Computed properties of Li12Cl9I2Br (C2/m)

This crystal was derived from Li4Cl3Br (R-3m; itself made from LiCl by substitution) by replacing 66.7% of the Br by I in an ordered pattern.

Structure relaxed by PBE in the program GPAW. Also run on that structure: the hybrid HSE03 (VASP). Relaxed separately: the machine-learned potential MACE-MPA-0.

Computing times, on virtual CPUs of a shared server
Method | k-points | One run
PBE (GPAW) | 4×4×2 | 3.7 min on 2 CPUs
LAK (VASP) | 4×4×2 | not given
HSE03 (VASP) | 2×2×1 | not given
MACE-MPA-0 | n/a | under 1 s on 1 CPU
One run is the wall time to compute the 24-atom cell from scratch, at fixed geometry with those k-points, plus any analysis of its bands, orbitals and charges, which differs between methods.

Spin-orbit coupling is left out of the properties listed below, though the crystal holds I. The formation energy's elemental references include the Br2 molecule and the I2 molecule.

Method | Band gap (eV) | Formation energy (eV/atom) | Volume per atom (Å³) | Bulk modulus (GPa)
PBE | 3.86 | −1.713 | 19.09 | n/a
HSE03 | 4.74 | n/a | n/a | n/a
MACE-MPA-0 | n/a | −1.763 | 19.26 | 28

In PBE the gap is direct in this ordered cell; the valence edge is mainly I p and Br p; the conduction edge is mainly Cl s and Li s. Local-orbital LDA in the program SIESTA disagrees on the volume per atom, giving 17.47 Å³.

At 0 K, MACE-MPA-0 finds no imaginary vibration at the zone centre.

{"space_group": "C2/m (No. 12)", "abc_angstrom": [6.566, 11.372, 12.465], "angles": [90, 100.11, 90], "sites": [["Li", "4i", 0.372, 0, 0.6177], ["Li", "8j", 0.1268, 0.1669, 0.3811], ["Li", "8j", 0.3906, 0.1574, 0.1445], ["Li", "4i", 0.1372, 0, 0.8557], ["Cl", "8j", 0.252, 0.3356, 0.2628], ["Cl", "4i", 0.259, 0, 0.2633], ["Cl", "4h", 0, 0.3321, 0.5], ["Cl", "2c", 0, 0, 0.5], ["I", "4g", 0, 0.1666, 0], ["Br", "2b", 0, 0.5, 0]]}